Computed properties of Ta2ZnBr6 (C2/m)

This crystal was modelled from V2CdBr6 (C2/m) by replacing V by Ta, then replacing Cd by Zn.

r2SCAN+D3(BJ): meta-GGA DFT (VASP), gave the structure
rev-vdW-DF2: plane-wave DFT (VASP), relaxed for itself

Computing times, on virtual CPUs of a shared Intel Xeon server
Method | k-points | One run
r2SCAN+D3(BJ) (VASP) | 10×10×4 | not given
r2SCAN+D3(BJ) (GPAW) | 10×10×4 | 15 min on 8 CPUs
rev-vdW-DF2 (VASP) | 10×10×4 | not given
One run is the wall time to compute the 9-atom cell from scratch, at fixed geometry with those k-points, plus any analysis of its bands, orbitals and charges, which differs between methods.

The formation energy's elemental references include the Br2 molecule. The density of states is a broadened average over interpolated bands, and can be 20% or more from the value at the Fermi level itself.

data_Ta2ZnBr6
_symmetry_space_group_name_H-M 'C2/m'
_symmetry_Int_Tables_number 12
_cell_length_a 14.792
_cell_length_b 3.538
_cell_length_c 8.914
_cell_angle_alpha 90
_cell_angle_beta 110.87
_cell_angle_gamma 90
loop_
_atom_site_label
_atom_site_fract_x
_atom_site_fract_y
_atom_site_fract_z
Ta1 0.3002 0 0.6166
Br1 0.0363 0 0.3046
Br2 0.3216 0 0.3424
Br3 0.6363 0 0.0478
Zn1 0 0 0

Property | r2SCAN+D3(BJ) | rev-vdW-DF2
Formation energy (eV/atom) | −0.952 | −0.876
Volume per atom (Å³) | 24.22 | 24.26
Density of states at E_F (states/eV per atom) | 0.25 | 0.32

It has no band gap in r2SCAN+D3(BJ), and the states at the Fermi level are mainly Ta d.